Relaxed structures: SnGe

In SnGe, one Sn atom in 15 (site 5 of 5) was replaced by Al or In. All runs used one cell of 30 atoms, in which the atoms and the lattice relaxed.

SnGe (Imm2), relaxed in r2SCAN:
{"group": "Imm2", "cell": {"a": 4.329, "b": 4.335, "c": 30.731}, "sites": [["Ge", "2a", 0, 0, 0.0025], ["Ge", "2a", 0, 0, 0.4026], ["Ge", "2a", 0, 0, 0.8027], ["Ge", "2b", 0, 0.5, 0.1461], ["Ge", "2b", 0, 0.5, 0.5461], ["Sn", "2a", 0, 0, 0.1958], ["Sn", "2a", 0, 0, 0.5961], ["Sn", "2b", 0, 0.5, 0.3527], ["Sn", "2b", 0, 0.5, 0.753], ["Sn", "2b", 0, 0.5, 0.9524]]}

Al substituting for Sn (site 5 of 5) in SnGe (Imm2), 1 in 15, relaxed in r2SCAN:
30
Lattice="4.3187 4.2845 0 4.319 -8.5694 0 2.1593 2.1423 -15.362" pbc="T T T"
Ge 6.477 -2.118 -15.244
Ge 2.161 2.118 -15.244
Ge 6.478 2.142 -15.224
Ge 6.478 -4.285 -13.936
Ge 6.38 0.005 -13.865
Ge 6.576 4.28 -13.865
Al 4.319 0 -12.425
Sn 8.611 0.022 -12.416
Sn 4.345 4.262 -12.416
Ge 4.313 -2.039 -10.965
Ge 4.325 2.039 -10.965
Ge 8.638 -2.143 -10.878
Sn 6.442 -2.143 -9.409
Sn 2.196 2.143 -9.409
Sn 6.478 2.142 -9.435
Sn 6.478 -4.285 -7.593
Sn 2.156 -0.008 -7.602
Sn 6.482 0.008 -7.602
Ge 4.317 -4.287 -6.077
Ge 4.319 0 -6.083
Ge 4.32 4.287 -6.077
Sn 4.319 -6.427 -4.509
Sn 4.319 -2.142 -4.512
Sn 4.319 2.142 -4.512
Ge 2.159 -2.142 -2.974
Ge 6.478 -2.143 -2.977
Ge 2.16 2.143 -2.977
Sn 6.478 -4.285 -1.429
Sn 2.167 0.003 -1.425
Sn 6.47 -0.004 -1.425

Al substituting for Sn (site 5 of 5) in SnGe (Imm2), 1 in 15, relaxed in PBEsol (doubtful: it relaxed to a cell whose proportions differ from the given one's by over 8%):
30
Lattice="4.3095 4.2743 0 4.3096 -8.5488 0 2.1548 2.1372 -15.3285" pbc="T T T"
Ge 6.464 -2.112 -15.208
Ge 2.156 2.112 -15.208
Ge 6.464 2.137 -15.188
Ge 6.464 -4.274 -13.905
Ge 6.368 0.005 -13.835
Ge 6.561 4.269 -13.835
Al 4.31 0 -12.4
Sn 8.593 0.021 -12.388
Sn 4.336 4.253 -12.388
Ge 8.619 -2.137 -10.853
Ge 4.303 -2.034 -10.943
Ge 4.316 2.034 -10.943
Sn 6.426 -2.139 -9.388
Sn 2.193 2.139 -9.388
Sn 6.464 2.137 -9.415
Sn 6.464 -4.274 -7.577
Sn 2.151 -0.008 -7.589
Sn 6.468 0.008 -7.589
Ge 4.307 -4.277 -6.065
Ge 4.31 0 -6.072
Ge 4.312 4.277 -6.065
Sn 4.31 -6.412 -4.499
Sn 4.309 -2.136 -4.503
Sn 4.31 2.136 -4.503
Ge 2.155 -2.137 -2.966
Ge 6.463 -2.137 -2.97
Ge 2.156 2.137 -2.97
Sn 6.464 -4.274 -1.425
Sn 2.163 0.003 -1.42
Sn 6.456 -0.003 -1.42

In substituting for Sn (site 5 of 5) in SnGe (Imm2), 1 in 15, relaxed in r2SCAN:
30
Lattice="4.3365 4.3042 0 4.3355 -8.6074 0 2.1682 2.1521 -15.4354" pbc="T T T"
Ge 6.504 2.152 -15.351
Ge 10.826 -2.161 -15.348
Ge 6.518 -2.141 -15.348
Ge 6.504 -4.303 -14.009
Ge 6.487 0.006 -14.005
Ge 6.522 4.298 -14.005
In 4.336 0 -12.477
Sn 8.661 0.011 -12.477
Sn 4.348 4.294 -12.477
Ge 8.672 -2.151 -10.932
Ge 4.33 -2.141 -10.933
Ge 4.343 2.141 -10.933
Sn 6.517 -6.436 -9.423
Sn 6.491 -2.17 -9.423
Sn 6.504 2.152 -9.42
Sn 6.504 -4.303 -7.595
Sn 2.171 0.007 -7.621
Sn 6.501 -0.006 -7.621
Ge 4.328 -4.302 -6.092
Ge 4.336 0 -6.102
Ge 4.344 4.302 -6.092
Sn 4.336 -6.455 -4.532
Sn 4.331 -2.145 -4.536
Sn 4.342 2.146 -4.536
Ge 2.168 -2.152 -3.001
Ge 6.5 -2.145 -3.005
Ge 2.172 2.146 -3.005
Sn 6.504 -4.303 -1.474
Sn 2.165 -0.004 -1.455
Sn 6.508 0.005 -1.455

In substituting for Sn (site 5 of 5) in SnGe (Imm2), 1 in 15, relaxed in PBEsol (doubtful: it relaxed to a cell whose proportions differ from the given one's by over 8%):
30
Lattice="4.3247 4.2919 0 4.3252 -8.5843 0 2.1624 2.1459 -15.3976" pbc="T T T"
Ge 10.798 -2.157 -15.308
Ge 6.502 -2.136 -15.308
Ge 6.487 2.146 -15.311
Ge 6.487 -4.292 -13.974
Ge 6.467 0.006 -13.97
Ge 6.507 4.286 -13.97
In 4.325 0 -12.448
Sn 8.638 0.01 -12.447
Sn 4.336 4.282 -12.447
Ge 4.318 -2.131 -10.91
Ge 8.65 -2.146 -10.906
Ge 4.331 2.131 -10.91
Sn 6.501 -6.417 -9.4
Sn 6.474 -2.167 -9.4
Sn 6.487 2.146 -9.396
Sn 6.487 -4.292 -7.575
Sn 2.165 0.008 -7.605
Sn 6.485 -0.008 -7.605
Ge 4.316 -4.29 -6.077
Ge 4.325 0 -6.089
Ge 4.333 4.29 -6.077
Sn 4.325 -6.438 -4.521
Sn 4.319 -2.139 -4.525
Sn 4.331 2.139 -4.525
Ge 2.163 -2.146 -2.992
Ge 6.483 -2.14 -2.998
Ge 2.167 2.139 -2.998
Sn 6.487 -4.292 -1.47
Sn 2.158 -0.004 -1.449
Sn 6.491 0.004 -1.449
